Crystal record: Ca2AlF8 (C2/m)

The starting structure is a calculated one from the Alexandria database (agm005881819).

Structure relaxed by r2SCAN in our DFT code. Also run on that structure: the hybrid HSE06 (our DFT code). Relaxed separately: PBEsol (our DFT code) and the machine-learned potential PET-MAD-S 1.6.

Computing times, on virtual CPUs of a shared AMD EPYC server
Method | k-points | One run
r2SCAN (our DFT code) | 6×6×8 | 62 s on 1 CPU
r2SCAN (VASP) | 6×6×8 | not given
PBEsol (our DFT code) | 6×6×8 | 54 s on 1 CPU
mBEEF (VASP) | 6×6×8 | not given
r2SCAN+D3(BJ)-ATM (our DFT code) | 6×6×8 | 50 s on 1 CPU
HSE06 (our DFT code) | 6×6×8 | 2.4 min on 6 CPUs
HISS (our DFT code) | 6×6×8 | 79 s on 6 CPUs
PET-MAD-S 1.6 | n/a | under 1 s on 1 CPU
One run is the wall time to compute the 11-atom cell from scratch, at fixed geometry with those k-points, plus any analysis of its bands, orbitals and charges, which differs between methods.

HSE06 tends to make a metal's bands too wide and its moments too large, so a GGA is often nearer to measurement. The density of states is a broadened average over interpolated bands, and can be 20% or more from the value at the Fermi level itself.

Property | r2SCAN | HSE06 | PBEsol | PET-MAD-S 1.6
Formation energy (eV/atom) | −3.646 | n/a | −3.391 | −3.689
Volume per atom (Å³) | 12.62 | n/a | 12.60 | 12.69
Bulk modulus (GPa) | n/a | n/a | 72 | 77
Density of states within 0.4 eV of E_F (states/eV per atom) | 1.05 | 0.59 | 1.07 | n/a
Shear modulus (GPa) | n/a | n/a | 27 | 30
Debye temperature from elasticity (K) | n/a | n/a | 423 | 447
Highest phonon at Γ (cm⁻¹) | n/a | n/a | 604 | 641

It has no band gap in r2SCAN, and the states at the Fermi level are mainly F p. It has none in HSE06 or HISS either.

At 0 K, PBEsol finds no imaginary vibration at the zone centre.

The crystal is monoclinic (C2/m). Its primitive cell in fractional coordinates:
a, b, c = 5.868, 5.868, 4.513 Å; α, β, γ = 107.01°, 107.01°, 73.6°
F 0.1178 0.1178 0.7685
F 0.8822 0.8822 0.2315
F 0.4075 0.4075 0.198
F 0.5925 0.5925 0.802
F 0.9472 0.3048 0.2519
F 0.0528 0.6952 0.7481
F 0.6952 0.0528 0.7481
F 0.3048 0.9472 0.2519
Al 0 0 0
Ca 0.3308 0.3308 0.6353
Ca 0.6692 0.6692 0.3647